CdZn2SeTe2 (I-4m2)

This crystal was built from HgZn2SeTe2 (I-4m2; itself made from ZnTe by substitution) by replacing Hg by Cd.

PBEsol: plane-wave DFT (VASP), gave the structure
HSE06@PBE: hybrid DFT (GPAW), at the PBEsol geometry
PET-OMat-S+D3(BJ): machine-learned potential, relaxed for itself
rSCAN: meta-GGA DFT (VASP), at the PBEsol geometry

Computing times, on virtual CPUs of a shared server
Method | k-points | One run
PBEsol (VASP) | 6×6×6 | not given
rSCAN (VASP) | 6×6×6 | not given
HSE06@PBE (GPAW) | 3×3×3 | 3.7 min on 2 CPUs
PET-OMat-S+D3(BJ) | n/a | under 1 s on 1 CPU
One run is the wall time to compute the 6-atom cell from scratch, at fixed geometry with those k-points, plus any analysis of its bands, orbitals and charges, which differs between methods.

Spin-orbit coupling is left out of the properties listed below, though the crystal holds Te.

Property | Method and value
Band gap (eV) | PBEsol gives 0.75, HSE06@PBE gives 1.67, rSCAN gives 1.34
Formation energy (eV/atom) | PBEsol gives −0.443, PET-OMat-S+D3(BJ) gives −0.433
Volume per atom (Å³) | PBEsol gives 27.94, PET-OMat-S+D3(BJ) gives 28.25
Bulk modulus (GPa) | PBEsol gives 51, PET-OMat-S+D3(BJ) gives 49
Harmonic-mean electron mass (m_e) | PBEsol gives 0.069, rSCAN gives 0.106
Harmonic-mean hole mass (m_e) | PBEsol gives 0.16, rSCAN gives 0.23

In PBEsol the gap is direct; the valence edge is mainly Te p; the conduction edge is mainly Zn s and Te s. Local-orbital PBE in the program SIESTA disagrees on the volume per atom, giving 30.35 Å³.

At 0 K, PBEsol finds no imaginary vibration at the zone centre.

The crystal is tetragonal (I-4m2). Its primitive cell in extended XYZ format, in Å:
6
Lattice="0 -4.2846 0 -4.2846 0 0 2.1423 -2.1423 -9.1301" pbc="T T T"
Zn 0 -4.285 -5.863
Zn -2.142 -2.142 -3.267
Se -2.142 -4.285 -4.565
Te 0 -2.142 -7.364
Te 0 -2.142 -1.766
Cd 0 0 0

Zn has 2 Se at 2.50 and 2 Te at 2.62 Å; Cd has 4 Te at 2.78 Å.